TaVGe4 (P4/mmm)

TaVGe4 was modelled from TaWGe4 (P4/mmm; itself made from WMoSi4 by substitution) by replacing W by V.

How was it computed?
VASP relaxed the cell in PBE, with PBE PAW potentials (V_sv, Ge_d, Ta_pv), a 500 eV cutoff, Gaussian smearing of 0.1 eV. A copy was also relaxed with the machine-learned potential PET-OMat-S.

Computing times, on virtual CPUs of a shared server
Method | k-points | One run
PBE (VASP) | 10×10×4 | 2.6 min on 1 CPU
PET-OMat-S | n/a | under 1 s on 1 CPU
One run is the wall time to compute the 6-atom cell from scratch, at fixed geometry with those k-points, plus any analysis of its bands, orbitals and charges, which differs between methods.

The plasma energy is the unscreened one, from the bands' slopes on the Fermi surface, which was sampled on a fine grid of its own, and not on the k-mesh. It is not the plasmon's energy, which is shifted by transitions between bands. Among metals that have been measured, Drude fits to optical data mostly come within 10% of such values for simple and noble metals. They are up to about 40% lower for transition metals and their compounds, and lower still for strongly correlated ones. The mean over directions is a root mean square. Spin-orbit coupling can matter with Ta: in tests on metals with 5d elements, it lowered the plasma energy by 5% typically and 17% at most. The product ρλ of resistivity and mean free path follows from the Fermi surface alone, which was sampled on a fine grid of its own, and not on the k-mesh. It assumes one mean free path λ for all electrons, and gives neither ρ nor λ by itself. The smaller it is, the less resistivity a thin film's or wire's surfaces add. As a guide to real films it is rough: among metals that have been measured, fits to resistivity against thickness match it for some, and are larger for most, at times tenfold. The mean over directions is a harmonic one, and can be far from the value in any one direction: here the values in the basal plane and along c differ by a factor of up to 1.5. Spin-orbit coupling can matter with Ta: in tests on W and Pt, it raised ρλ by 10 to 25%.

What does the calculation predict?
Property | Method and value
Formation energy (eV/atom) | PBE gives −0.139, PET-OMat-S gives −0.128
Volume per atom (Å³) | PBE gives 15.71, PET-OMat-S gives 15.71
Drude plasma energy (mean over directions), in eV | PBE gives 4.73
Resistivity times mean free path, ρλ (mean over directions), in 10⁻¹⁶ Ω m² | PBE gives 14.1

It has no band gap in PBE, and the states at the Fermi level are mainly V d and Ta d.

What is known of its stability?
At 0 K, PET-OMat-S finds no imaginary vibration in a supercell of 24 atoms.

Where are the atoms?
data_TaVGe4
_symmetry_space_group_name_H-M 'P4/mmm'
_symmetry_Int_Tables_number 123
_cell_length_a 3.347
_cell_length_b 3.347
_cell_length_c 8.413
_cell_angle_alpha 90
_cell_angle_beta 90
_cell_angle_gamma 90
loop_
_atom_site_label
_atom_site_fract_x
_atom_site_fract_y
_atom_site_fract_z
Ge1 0.5 0.5 0.1697
Ge2 0 0 0.3439
Ta1 0 0 0
V1 0.5 0.5 0.5